Relaxed structures: ZnAl2SeTe3

In ZnAl2SeTe3, every Zn atom was replaced by Ca, Cu or Cd. Each began in the structure of ZnAl2SeTe3, and the atoms and the lattice relaxed within its symmetry.

ZnAl2SeTe3 (P1), relaxed in SG4 (VASP):
7
Lattice="-2.3298 5.367 0.0033 -2.422 -1.154 5.2057 7.0362 -0.0075 -0.005" pbc="T T T"
Zn -0.005 -0.001 0.019
Te 3.339 3.196 0.655
Se 0.044 1.632 1.885
Al -2.263 2.022 2.509
Te 3.504 -0.223 3.023
Al 1.088 0.492 3.749
Te -2.254 3.595 4.62

ZnAl2SeTe3 (P1), relaxed in HISS+SOC (our DFT code):
7
Lattice="-2.3448 5.431 0.0003 -2.4552 -1.1783 5.2629 7.1129 0.0062 -0.0111" pbc="T T T"
Zn -2.343 5.426 0.007
Te 3.456 3.219 0.631
Se -0.005 1.573 1.945
Al -2.292 2.048 2.541
Te 3.528 -0.149 3.097
Al 1.096 0.492 3.793
Te -2.287 3.664 4.605

ZnAl2SeTe3 (P1), relaxed in LDA (CP2K):
7
Lattice="-2.3202 5.3364 0.0052 -2.408 -1.1438 5.1731 7.0178 -0.0029 0.0065" pbc="T T T"
Zn -0.003 0.002 0.017
Te 3.344 3.181 0.656
Se 0.041 1.616 1.878
Al -2.255 2.016 2.494
Te 3.5 -0.208 3.019
Al 1.095 0.491 3.735
Te -2.244 3.578 4.591

CaAl2SeTe3 (P1), relaxed in r2SCAN (our DFT code) (doubtful: the cells may differ in a second way, such as a distortion that only some of them made, so their differences needn't come from the stated change):
7
Lattice="-2.7595 6.2289 0.159 -2.9442 -1.2213 6.2905 6.7014 -0.7132 -1.0267" pbc="T T T"
Te 2.826 2.842 0.003
Ca 0.264 0.171 0.198
Al 3.927 1.678 2.065
Se -0.561 1.729 2.474
Te 2.628 -0.449 2.858
Al 0.427 0.279 4.102
Te -2.984 4.107 5.061

CaAl2SeTe3 (P1), relaxed in HSE06 (our DFT code) (doubtful: the cells may differ in a second way, such as a distortion that only some of them made, so their differences needn't come from the stated change):
7
Lattice="-2.7354 6.2389 0.1319 -2.9298 -1.2549 6.2742 6.69 -0.6913 -1.0049" pbc="T T T"
Te 2.828 2.85 0.013
Ca 0.216 0.139 0.175
Al 3.936 1.693 2.071
Se -0.537 1.725 2.469
Te 2.638 -0.434 2.853
Al 0.439 0.27 4.095
Te -2.925 4.11 5.037

CaAl2SeTe3 (P1), relaxed in HISS+SOC (our DFT code) (doubtful: the cells may differ in a second way, such as a distortion that only some of them made, so their differences needn't come from the stated change):
7
Lattice="-2.7239 6.224 0.1205 -2.9182 -1.2633 6.2637 6.6807 -0.6798 -0.9924" pbc="T T T"
Te 2.842 2.844 0.018
Ca 0.199 0.133 0.167
Al 3.941 1.694 2.074
Se -0.534 1.709 2.472
Te 2.644 -0.421 2.857
Al 0.448 0.267 4.091
Te -2.908 4.1 5.013

CaAl2SeTe3 (P1), relaxed in LDA (CP2K) (doubtful: the cells may differ in a second way, such as a distortion that only some of them made, so their differences needn't come from the stated change):
7
Lattice="-2.6754 6.2628 0.0072 -2.7972 -1.3546 6.2371 6.247 -0.8006 -1.0775" pbc="T T T"
Te 2.449 2.754 -0.05
Ca 0.007 0.09 0.105
Al 3.616 1.553 1.924
Se -0.412 1.765 2.409
Te 2.431 -0.63 2.645
Al 0.348 0.154 4
Te -2.797 4.037 4.976

CuAl2SeTe3 (P1), relaxed in r2SCAN (our DFT code):
7
Lattice="-2.2157 5.3422 0.0312 -2.4655 -1.1919 5.2286 7.0168 0.1312 -0.0412" pbc="T T T"
Cu 0.003 -0.008 0.051
Te 3.468 3.345 0.567
Se 0.022 1.587 1.877
Al -2.252 1.985 2.553
Te 3.53 -0.134 3.072
Al 1.063 0.497 3.748
Te -2.259 3.598 4.649

CuAl2SeTe3 (P1), relaxed in HSE06 (our DFT code):
7
Lattice="-2.0593 5.2849 0.1129 -2.5478 -1.2068 5.4392 6.8188 0.2537 -0.2198" pbc="T T T"
Cu -0.008 -0.011 0.114
Te 3.346 3.403 0.445
Se -0.018 1.59 1.964
Al 4.557 2.212 2.488
Te 3.408 -0.061 3.062
Al 0.984 0.533 3.856
Te -2.206 3.558 4.815

CuAl2SeTe3 (P1), relaxed in LDA (CP2K):
7
Lattice="-2.1937 5.2363 0.031 -2.4077 -1.1538 5.1012 6.9128 0.114 -0.0145" pbc="T T T"
Cu -0.007 0.007 0.067
Te 3.356 3.283 0.596
Se 0.066 1.622 1.803
Al -2.205 1.945 2.487
Te 3.496 -0.19 2.972
Al 1.064 0.488 3.663
Te -2.213 3.507 4.592

CdAl2SeTe3 (P1), relaxed in SG4 (VASP):
7
Lattice="-2.3847 5.5358 -0.0069 -2.4986 -1.2086 5.3991 7.0775 -0.0613 -0.1016" pbc="T T T"
Cd 4.685 5.462 -0.101
Te 3.292 3.137 0.627
Se -0.008 1.705 2.053
Al -2.328 2.079 2.602
Te 3.425 -0.199 2.984
Al 1.037 0.47 3.851
Te -2.243 3.68 4.683

CdAl2SeTe3 (P1), relaxed in HSE06 (our DFT code):
7
Lattice="-2.4154 5.6353 -0.0034 -2.5531 -1.2365 5.4926 7.1805 -0.0572 -0.1261" pbc="T T T"
Te 3.421 3.176 0.593
Se -0.069 1.649 2.12
Al -2.376 2.122 2.656
Te 3.453 -0.125 3.074
Al 1.038 0.47 3.914
Te -2.303 3.775 4.699
Cd 2.213 4.324 5.357

CdAl2SeTe3 (P1), relaxed in HISS+SOC (our DFT code):
7
Lattice="-2.4044 5.6051 -0.0051 -2.5371 -1.2297 5.4612 7.158 -0.0524 -0.1139" pbc="T T T"
Te 3.418 3.165 0.597
Se -0.066 1.636 2.109
Al -2.362 2.11 2.639
Te 3.449 -0.122 3.07
Al 1.042 0.471 3.895
Te -2.293 3.757 4.672
Cd 2.218 4.307 5.337

CdAl2SeTe3 (P1), relaxed in LDA (CP2K):
7
Lattice="-2.3727 5.4879 -0.0037 -2.4769 -1.1913 5.3521 7.0671 -0.0499 -0.0747" pbc="T T T"
Cd 4.69 5.434 -0.07
Te 3.3 3.12 0.64
Se -0.002 1.696 2.043
Al -2.316 2.067 2.579
Te 3.433 -0.186 2.978
Al 1.055 0.473 3.832
Te -2.224 3.649 4.652

CdAl2SeTe3 (P1), held on the lattice of ZnAl2SeTe3, relaxed in PBEsol (our DFT code):
7
Lattice="-2.334 5.3815 0.003 -2.4298 -1.1588 5.2158 7.0656 -0.0003 -0.0001" pbc="T T T"
Cd 4.726 5.371 0.019
Te 3.286 3.113 0.705
Se 0.053 1.736 1.977
Al -2.267 2.023 2.515
Te 3.474 -0.18 2.926
Al 1.098 0.501 3.764
Te -2.148 3.573 4.6

CdAl2SeTe3 (P1), held on the lattice of ZnAl2SeTe3, relaxed in r2SCAN (our DFT code):
7
Lattice="-2.3576 5.4481 0.0033 -2.4634 -1.1768 5.2815 7.1435 0.0026 -0.0088" pbc="T T T"
Cd 4.783 5.438 0.002
Te 3.38 3.132 0.688
Se 0.016 1.7 2.031
Al -2.296 2.052 2.552
Te 3.5 -0.129 2.993
Al 1.103 0.502 3.81
Te -2.188 3.639 4.61

CdAl2SeTe3 (P1), held on the lattice of ZnAl2SeTe3, relaxed in HSE06 (our DFT code):
7
Lattice="-2.3539 5.4583 0.0009 -2.4697 -1.1858 5.2923 7.1356 0.004 -0.0207" pbc="T T T"
Cd 4.78 5.446 -0.014
Te 3.377 3.138 0.677
Se 0.009 1.693 2.035
Al -2.301 2.054 2.558
Te 3.49 -0.126 2.989
Al 1.096 0.497 3.814
Te -2.185 3.645 4.611

CdAl2SeTe3 (P1), held on the lattice of ZnAl2SeTe3, relaxed in HISS+SOC (our DFT code):
7
Lattice="-2.3447 5.4323 -0.0004 -2.4538 -1.1787 5.2631 7.1121 0.0059 -0.0097" pbc="T T T"
Cd 4.765 5.423 -0.004
Te 3.374 3.125 0.68
Se 0.011 1.682 2.024
Al -2.288 2.044 2.542
Te 3.485 -0.122 2.987
Al 1.098 0.498 3.796
Te -2.178 3.631 4.584

CdAl2SeTe3 (P1), held on the lattice of ZnAl2SeTe3, relaxed in LDA (CP2K):
7
Lattice="-2.3204 5.3366 0.0052 -2.4082 -1.1438 5.1732 7.0177 -0.0031 0.0061" pbc="T T T"
Cd -0.006 -0.003 0.022
Te 3.26 3.079 0.706
Se 0.057 1.736 1.966
Al -2.252 2.008 2.492
Te 3.453 -0.182 2.901
Al 1.095 0.497 3.736
Te -2.131 3.539 4.565
